Relaxed structures: TiSiGe

In TiSiGe, every Ti atom was replaced by Zr or Ta. Each began in the structure of TiSiGe, and the atoms and the lattice relaxed within its symmetry.

ZrSiGe (F222), relaxed in PBE (CP2K):
{"group": "F222", "cell": {"a": 5.209, "b": 8.867, "c": 9.132}, "sites": [["Ge", "8f", 0, 0.1598, 0], ["Si", "8i", 0.25, 0.0915, 0.25], ["Zr", "4b", 0, 0, 0.5], ["Zr", "4d", 0.25, 0.25, 0.75]]}

TaSiGe (F222), relaxed in r2SCAN (VASP):
{"group": "F222", "cell": {"a": 4.864, "b": 8.675, "c": 8.787}, "sites": [["Ge", "8g", 0, 0, 0.1515], ["Si", "8h", 0.25, 0.25, 0.6018], ["Ta", "4b", 0, 0, 0.5], ["Ta", "4c", 0.25, 0.25, 0.25]]}

TaSiGe (F222), relaxed in PBEsol (VASP):
{"group": "F222", "cell": {"a": 4.859, "b": 8.554, "c": 8.751}, "sites": [["Ge", "8f", 0, 0.1559, 0], ["Si", "8i", 0.25, 0.0967, 0.25], ["Ta", "4b", 0, 0, 0.5], ["Ta", "4d", 0.25, 0.25, 0.75]]}

TaSiGe (F222), relaxed in PBE (Quantum ESPRESSO):
{"group": "F222", "cell": {"a": 4.907, "b": 8.707, "c": 8.785}, "sites": [["Ge", "8f", 0, 0.1548, 0], ["Si", "8i", 0.25, 0.0982, 0.25], ["Ta", "4b", 0, 0, 0.5], ["Ta", "4d", 0.25, 0.25, 0.75]]}

ZrSiGe (F222), held on the lattice of TiSiGe, relaxed in r2SCAN (VASP):
{"group": "F222", "cell": {"a": 4.91, "b": 8.427, "c": 8.645}, "sites": [["Ge", "8f", 0, 0.1584, 0], ["Si", "8i", 0.25, 0.0929, 0.25], ["Zr", "4b", 0, 0, 0.5], ["Zr", "4d", 0.25, 0.25, 0.75]]}

ZrSiGe (F222), held on the lattice of TiSiGe, relaxed in PBEsol (VASP):
{"group": "F222", "cell": {"a": 4.878, "b": 8.352, "c": 8.623}, "sites": [["Ge", "8f", 0, 0.1596, 0], ["Si", "8i", 0.25, 0.0912, 0.25], ["Zr", "4b", 0, 0, 0.5], ["Zr", "4d", 0.25, 0.25, 0.75]]}

ZrSiGe (F222), held on the lattice of TiSiGe, relaxed in PBE (CP2K):
{"group": "F222", "cell": {"a": 4.961, "b": 8.506, "c": 8.718}, "sites": [["Ge", "8f", 0, 0.1598, 0], ["Si", "8i", 0.25, 0.091, 0.25], ["Zr", "4b", 0, 0, 0.5], ["Zr", "4d", 0.25, 0.25, 0.75]]}
